Relaxed structures: Hf3C2N

Films of Hf3C2N with (010) faces were cut to different thicknesses. Each has the bulk's composition, and bare surfaces. The in-plane lattice was held at the bulk's, and all atoms relaxed.

The (010) surface of Hf3C2N (Immm), 4.6 Å film, relaxed in PBEsol (VASP):
12
Lattice="3.2331 0 0 0 9.6991 0 0 0 15.282" pbc="T T F"
C 3.233 1.638 6.479
N 3.233 4.85 6.545
C 3.233 8.061 6.479
Hf 1.616 0 6.556
Hf 1.616 3.228 6.595
Hf 1.616 6.471 6.595
N 1.616 0 8.737
Hf 3.233 1.622 8.687
Hf 3.233 4.85 8.726
Hf 3.233 8.077 8.687
C 1.616 3.212 8.803
C 1.616 6.487 8.803

The (010) surface of Hf3C2N (Immm), 6.8 Å film, relaxed in PBEsol (VASP):
18
Lattice="3.2331 0 0 0 9.6991 0 0 0 17.5639" pbc="T T F"
C 3.232 1.632 6.477
N 3.232 4.85 6.495
C 3.232 8.067 6.477
Hf 1.616 0 6.602
Hf 1.616 3.23 6.598
Hf 1.616 6.469 6.598
N 1.616 0 8.782
Hf 3.232 1.628 8.782
C 1.616 3.233 8.782
Hf 3.232 4.85 8.782
C 1.616 6.466 8.782
Hf 3.232 8.072 8.782
Hf 1.616 0 10.962
Hf 1.616 3.23 10.966
Hf 1.616 6.469 10.966
C 3.232 1.632 11.087
N 3.232 4.85 11.068
C 3.232 8.067 11.087

The (010) surface of Hf3C2N (Immm), 9.1 Å film, relaxed in PBEsol (VASP):
24
Lattice="3.2331 0 0 0 9.6991 0 0 0 19.8459" pbc="T T F"
C 3.232 1.636 6.479
N 3.232 4.85 6.52
C 3.232 8.064 6.479
Hf 1.616 0 6.591
Hf 1.616 3.233 6.602
Hf 1.616 6.467 6.602
N 1.616 0 8.736
Hf 3.232 1.629 8.798
C 1.616 3.231 8.765
Hf 3.232 4.85 8.825
C 1.616 6.468 8.765
Hf 3.232 8.07 8.798
Hf 1.616 0 11.021
Hf 1.616 3.22 11.048
Hf 1.616 6.479 11.048
C 3.232 1.618 11.081
N 3.232 4.85 11.11
C 3.232 8.081 11.081
Hf 3.232 1.617 13.244
Hf 3.232 8.082 13.244
N 1.616 0 13.326
Hf 3.232 4.85 13.255
C 1.616 3.214 13.367
C 1.616 6.485 13.367
